Ca2PI (P3m1)

This crystal was modelled from Ca2BiI (P3m1; itself a randomly generated crystal) by replacing Bi by P.

Method
VASP relaxed the cell in PBEsol, with PBE PAW potentials (P, Ca_sv, I), a 450 eV cutoff, Gaussian smearing of 0.02 eV. That geometry also served for G0W0@PBE (VASP). A copy was also relaxed with the machine-learned potential PET-OMat-S+D3(BJ).

Computing times, on virtual CPUs of a shared Intel Xeon server
Method | k-points | One run
PBEsol (VASP) | 7×7×3 | not given
SCAN (VASP) | 7×7×3 | not given
PBE0 (PySCF) | 4×4×2 | 47 min on 1 CPU
G0W0@PBE (VASP) | 3×3×2 | not given
PET-OMat-S+D3(BJ) | n/a | under 1 s on 1 CPU
One run is the wall time to compute the 4-atom cell from scratch, at fixed geometry with those k-points, plus any analysis of its bands, orbitals and charges, which differs between methods.

A machine-learned potential finds that this structure, once disturbed, distorts and gains at least 52 meV per atom. The G0W0@PBE gap is rough, as its k-mesh is coarse. Spin-orbit coupling is left out of the properties listed below, though the crystal holds I. The formation energy's elemental references include the I2 molecule and orthorhombic P.

Structure
{"space_group": "P3m1 (No. 156)", "abc_angstrom": [4.298, 4.298, 7.951], "angles": [90, 90, 120], "sites": [["Ca", "1c", 0.6667, 0.3333, 0.2685], ["Ca", "1a", 0, 0, 0.6164], ["I", "1a", 0, 0, 0.0083], ["P", "1b", 0.3333, 0.6667, 0.4555]]}

Stability
At 0 K, PBEsol finds almost no stiffness against one strain.

Properties
Band gap (eV): PBEsol gives 1.92, G0W0@PBE gives 3.37
Formation energy (eV/atom): PBEsol gives −1.441, PET-OMat-S+D3(BJ) gives −1.498
Volume per atom (Å³): PBEsol gives 31.79, PET-OMat-S+D3(BJ) gives 31.66
Mean static permittivity: PBEsol gives 9.6
Harmonic-mean electron mass (m_e): PBEsol gives 0.740
Long-wavelength refractive index: PBEsol gives 2.32

In PBEsol the gap is indirect; the valence edge is mainly P p and Ca d; the conduction edge is mainly Ca d.

Experiment
A sample of this composition has been made, with a cell that fits R-3m (Hadenfeldt et al., 1988).